Trigonal SrIrRhO6 from first principles

This crystal was modelled from SrIrRhO6 (P312) by rearranging the Rh and Ir atoms into a pattern of space group P-31c.

r2SCAN: meta-GGA DFT (VASP), gave the structure
PBEsol: plane-wave DFT (Quantum ESPRESSO), relaxed for itself
MACE-MPA-0: machine-learned potential, relaxed for itself

Computing times, on virtual CPUs of a shared Intel Xeon server
Method | k-points | One run
r2SCAN (VASP) | 7×7×3 | not given
PBEsol (Quantum ESPRESSO) | 7×7×3 | 4.1 min on 16 CPUs
TASK (VASP) | 7×7×3 | not given
HSE06 (VASP) | 4×4×2 | not given
MACE-MPA-0 | n/a | under 1 s on 1 CPU
One run is the wall time to compute the 18-atom cell from scratch, at fixed geometry with those k-points, plus any analysis of its bands, orbitals and charges, which differs between methods.

r2SCAN tends to overstate a metal's moments. r2SCAN often misses the gap of magnetic compounds like this one. Bulk SrIrRhO6 (P-31c order) was computed with parallel spins. At its relaxed geometry under PBEsol, one antiparallel start ends within 15 meV per magnetic atom, so the true order is left open. That test may not hold for r2SCAN, which finds much larger moments.

Property | Method and value
Formation energy (eV/atom) | r2SCAN gives −1.398, PBEsol gives −1.313, MACE-MPA-0 gives −1.427
Spin moment per atom (μB) | r2SCAN gives 0.22, PBEsol gives 0.20
Volume per atom (Å³) | r2SCAN gives 13.91, PBEsol gives 13.66, MACE-MPA-0 gives 14.52
Bulk modulus (GPa) | MACE-MPA-0 gives 79

It has no band gap in r2SCAN, and the states at the Fermi level are mainly O p, Rh d and Ir d.

At 0 K, MACE-MPA-0 finds no imaginary vibration in a supercell of 72 atoms.

{"space_group": "P-31c (No. 163)", "abc_angstrom": [5.253, 5.253, 10.475], "angles": [90, 90, 120], "sites": [["O", "12i", 0.3808, 0.0048, 0.3509], ["Sr", "2b", 0, 0, 0], ["Rh", "2c", 0.3333, 0.6667, 0.25], ["Ir", "2d", 0.6667, 0.3333, 0.25]]}